Relaxed structures: GeBi4Te7

In GeBi4Te7, one Bi atom in 12 (site 2 of 2) was replaced by Ni or Nb. All runs used one cell of 36 atoms, in which the atoms and the lattice relaxed.

Ni substituting for Bi (site 2 of 2) in GeBi4Te7 (P-3m1), 1 in 12, spin-polarized, relaxed in r2SCAN+rVV10:
{"group": "P31m", "cell": {"a": 7.475, "c": 24.207}, "sites": [["Bi", "1a", 0, 0, 0.8419], ["Bi", "2b", "1/3", "2/3", 0.5875], ["Bi", "2b", "1/3", "2/3", 0.8439], ["Bi", "3c", 0, 0.3336, 0.154], ["Bi", "3c", 0, 0.3391, 0.4217], ["Ge", "3c", 0, 0.6675, 0.9986], ["Ni", "1a", 0, 0, 0.5771], ["Te", "1a", 0, 0, 0.0675], ["Te", "1a", 0, 0, 0.3511], ["Te", "2b", "1/3", "2/3", 0.0674], ["Te", "2b", "1/3", "2/3", 0.3475], ["Te", "3c", 0, 0.2839, 0.6459], ["Te", "3c", 0, 0.3316, 0.9309], ["Te", "3c", 0, 0.662, 0.771], ["Te", "3c", 0, 0.6671, 0.2266], ["Te", "3c", 0, 0.6947, 0.508]]}

Ni substituting for Bi (site 2 of 2) in GeBi4Te7 (P-3m1), 1 in 12, spin-polarized, relaxed in rVV10:
{"group": "P31m", "cell": {"a": 7.654, "c": 24.074}, "sites": [["Bi", "1a", 0, 0, 0.8383], ["Bi", "2b", "1/3", "2/3", 0.5884], ["Bi", "2b", "1/3", "2/3", 0.8403], ["Bi", "3c", 0, 0.6616, 0.42], ["Bi", "3c", 0, 0.666, 0.1575], ["Ge", "3c", 0, 0.3315, 0.9985], ["Ni", "1a", 0, 0, 0.5784], ["Te", "1a", 0, 0, 0.0697], ["Te", "1a", 0, 0, 0.3483], ["Te", "2b", "1/3", "2/3", 0.0697], ["Te", "2b", "1/3", "2/3", 0.345], ["Te", "3c", 0, 0.2989, 0.5099], ["Te", "3c", 0, 0.3328, 0.2314], ["Te", "3c", 0, 0.3387, 0.7663], ["Te", "3c", 0, 0.6688, 0.9288], ["Te", "3c", 0, 0.7189, 0.6473]]}

Nb substituting for Bi (site 2 of 2) in GeBi4Te7 (P-3m1), 1 in 12, spin-polarized, relaxed in r2SCAN+rVV10:
{"group": "P31m", "cell": {"a": 7.524, "c": 24.239}, "sites": [["Bi", "1a", 0, 0, 0.1559], ["Bi", "2b", "1/3", "2/3", 0.1551], ["Bi", "2b", "1/3", "2/3", 0.4125], ["Bi", "3c", 0, 0.3334, 0.8471], ["Bi", "3c", 0, 0.3357, 0.5806], ["Ge", "3c", 0, 0.6668, 0.0012], ["Nb", "1a", 0, 0, 0.4212], ["Te", "1a", 0, 0, 0.6505], ["Te", "1a", 0, 0, 0.9328], ["Te", "2b", "1/3", "2/3", 0.6528], ["Te", "2b", "1/3", "2/3", 0.9329], ["Te", "3c", 0, 0.3034, 0.3512], ["Te", "3c", 0, 0.3328, 0.0686], ["Te", "3c", 0, 0.6654, 0.2267], ["Te", "3c", 0, 0.6669, 0.7753], ["Te", "3c", 0, 0.6858, 0.4937]]}

Nb substituting for Bi (site 2 of 2) in GeBi4Te7 (P-3m1), 1 in 12, spin-polarized, relaxed in rVV10:
{"group": "P31m", "cell": {"a": 7.694, "c": 24.127}, "sites": [["Bi", "1a", 0, 0, 0.1594], ["Bi", "2b", "1/3", "2/3", 0.1584], ["Bi", "2b", "1/3", "2/3", 0.4118], ["Bi", "3c", 0, 0.3336, 0.8433], ["Bi", "3c", 0, 0.3355, 0.5827], ["Ge", "3c", 0, 0.6674, 0.0011], ["Nb", "1a", 0, 0, 0.42], ["Te", "1a", 0, 0, 0.6539], ["Te", "1a", 0, 0, 0.9302], ["Te", "2b", "1/3", "2/3", 0.6559], ["Te", "2b", "1/3", "2/3", 0.9302], ["Te", "3c", 0, 0.3008, 0.3496], ["Te", "3c", 0, 0.3324, 0.0702], ["Te", "3c", 0, 0.6648, 0.2311], ["Te", "3c", 0, 0.6669, 0.77], ["Te", "3c", 0, 0.6883, 0.4933]]}
